Crystal record: Hf2SiGeTe8 (Cm)

Hf2SiGeTe8 was modelled from HfGeTe4 (Cmc21) by replacing 50% of the Ge by Si in an ordered pattern.

We optimised the atoms and lattice with plane-wave PBE+D3(BJ) in GPAW, keeping the symmetry. We then ran the hybrid r2SCANh (VASP) and mBJ (VASP) on the result.

Computing times, on virtual CPUs of a shared server
Method | k-points | One run
PBE+D3(BJ) (GPAW) | 6×6×2 | 3.9 min on 2 CPUs
mBJ (VASP) | 6×6×2 | not given
r2SCANh (VASP) | 4×4×1 | not given
One run is the wall time to compute the 12-atom cell from scratch, at fixed geometry with those k-points, plus any analysis of its bands, orbitals and charges, which differs between methods.

The r2SCANh k-mesh misses a band edge, which was reached by a step of 0.28 eV along the PBE+D3(BJ) bands. Spin-orbit coupling is left out of the properties listed below, though the crystal holds Te.

Property | Method and value
Band gap (eV) | PBE+D3(BJ) gives 0.16, r2SCANh gives 0.74, mBJ gives 0.45
Formation energy (eV/atom) | PBE+D3(BJ) gives −0.452
Volume per atom (Å³) | PBE+D3(BJ) gives 27.62

The PBE+D3(BJ) gap is so narrow that the bands may be crossed or inverted. Local-orbital rev-vdW-DF2 in the program CP2K disagrees on the volume per atom, giving 29.70 Å³.

The crystal is monoclinic (Cm). Its primitive cell in POSCAR format:
Hf2SiGeTe8
1.0
-3.9468 0 0
-1.9734 7.7594 -0.0146
0 0.0188 -10.8233
Si Ge Te Hf
1 1 8 2
Direct
0.2308 0.5384 0.5374
0.771 0.4579 0.04
0.2806 0.4387 0.3051
0.3841 0.2318 0.0013
0.718 0.5639 0.8012
0.9875 0.025 0.7567
0.0995 0.8011 0.0378
0.898 0.2039 0.5342
0.0112 0.9776 0.2609
0.6212 0.7577 0.5049
0.3484 0.3031 0.7264
0.6496 0.7008 0.2298